HfNbAg (P4/nmm)

The starting structure is a calculated one from the Alexandria database (agm005637859).

Our DFT code relaxed the cell in r2SCAN, with our DFT code's soft PAW datasets, plane waves to 500 eV, Gaussian smearing of 0.1 eV. A copy was also relaxed with the hybrid HSE06 (our DFT code).

Computing times, on virtual CPUs of a shared AMD EPYC server
Method | k-points | One run
r2SCAN (our DFT code) | 11×11×4 | 51 s on 1 CPU
mBEEF (VASP) | 11×11×4 | not given
SCAN (VASP) | 11×11×4 | not given
HSE06 (our DFT code) | 9×9×3 | 46 s on 4 CPUs
One run is the wall time to compute the 6-atom cell from scratch, at fixed geometry with those k-points, plus any analysis of its bands, orbitals and charges, which differs between methods.

The plasma energy is the unscreened one, from the bands' slopes on the Fermi surface, which was sampled on a fine grid of its own, and not on the k-mesh. It is not the plasmon's energy, which is shifted by transitions between bands. Among metals that have been measured, Drude fits to optical data mostly come within 10% of such values for simple and noble metals. They are up to about 40% lower for transition metals and their compounds, and lower still for strongly correlated ones. The mean over directions is a root mean square. Spin-orbit coupling can matter with Hf: in tests on metals with 5d elements, it lowered the plasma energy by 5% typically and 17% at most. The resistivity is only the part that phonons cause in a perfect, ordered crystal, by the Boltzmann equation with harmonic phonons and no thermal expansion. In tests, half of 74 compounds measured 1.1 to 2 times r2SCAN's value, or 1.2 to 2.1 times PBEsol's, in part from their defects. A quarter measured more, carbides often several times as much, and a few about a third less than was computed. Spin-orbit coupling is left out, and can matter with Hf: in tests with Ta, W, Re, Ir and Pt, leaving it out put the resistivity 4 to 36% low. The mean over directions is the inverse of the mean conductivity, and is near a polycrystal's value. HSE06 tends to make a metal's bands too wide and its moments too large, so a GGA is often nearer to measurement.

Tetragonal, P4/nmm (No. 129, origin choice 1), with a = 3.408 Å, c = 9.732 Å
Nb 2c (0, 1/2, 0.423)
Ag 2c (0, 1/2, 0.077)
Hf 2c (1/2, 0, 0.246)

Method | Formation energy (eV/atom) | Volume per atom (Å³) | Resistivity from phonons at 300 K (mean over directions), in μΩ cm | Drude plasma energy (mean over directions), in eV
r2SCAN | −0.075 | 18.83 | 26.1 | 4.91
HSE06 | −0.063 | 18.99 | n/a | n/a

It has no band gap in r2SCAN, and the states at the Fermi level are mainly Nb d and Hf d. It has none in HSE06 either.

At 0 K, r2SCAN finds no imaginary vibration in a supercell of 192 atoms.